Ca4Cu2SbAsBi2 (Cm)

This crystal was modelled from Sr2ZnAsBi (Cmc21) by replacing 50% of the As by Sb in an ordered pattern, then replacing Sr by Ca, then replacing Zn by Cu.

Structure relaxed by r2SCAN in our DFT code. Relaxed separately: PBEsol (our DFT code) and the machine-learned potential PET-MAD-S 1.6.

Computing times, on virtual CPUs of a shared AMD EPYC server
Method | k-points | One run
r2SCAN (our DFT code) | 8×5×8 | 2.7 min on 2 CPUs
PBEsol (our DFT code) | 8×5×8 | 3.8 min on 1 CPU
r2SCAN+SOC (our DFT code) | 8×5×8 | 5 min on 6 CPUs
HSE06 (VASP) | 4×3×4 | not given
PET-MAD-S 1.6 | n/a | under 1 s on 1 CPU
One run is the wall time to compute the 10-atom cell from scratch, at fixed geometry with those k-points, plus any analysis of its bands, orbitals and charges, which differs between methods.

The density of states is a broadened average over interpolated bands, and can be 20% or more from the value at the Fermi level itself.

The crystal is monoclinic (Cm). Its primitive cell in fractional coordinates:
a, b, c = 4.361, 7.12, 8.903 Å; α, β, γ = 90.95°, 75.82°, 90°
Cu 0.4238 0.666 0.1525
Cu 0.5835 0.1322 0.833
Sb 0.4345 0.288 0.1309
As 0.5623 0.7835 0.8755
Ca 0.021 0.5075 0.958
Ca 0.9843 0.9915 0.0314
Ca 0.1908 0.7818 0.6183
Ca 0.8007 0.2736 0.3986
Bi 0.1655 0.2417 0.669
Bi 0.8336 0.7445 0.3328

At 0 K, r2SCAN finds no imaginary vibration at the zone centre.

Property | Method and value
Formation energy (eV/atom) | r2SCAN gives −0.770, PBEsol gives −0.660, PET-MAD-S 1.6 gives −0.778
Volume per atom (Å³) | r2SCAN gives 26.80, PBEsol gives 25.82, PET-MAD-S 1.6 gives 26.54
Bulk modulus (GPa) | PET-MAD-S 1.6 gives 41
Density of states at E_F (states/eV per atom) | r2SCAN gives 0.45, PBEsol gives 0.49
Highest phonon at Γ (cm⁻¹) | r2SCAN gives 241, PBEsol gives 242, PET-MAD-S 1.6 gives 246

It has no band gap in r2SCAN.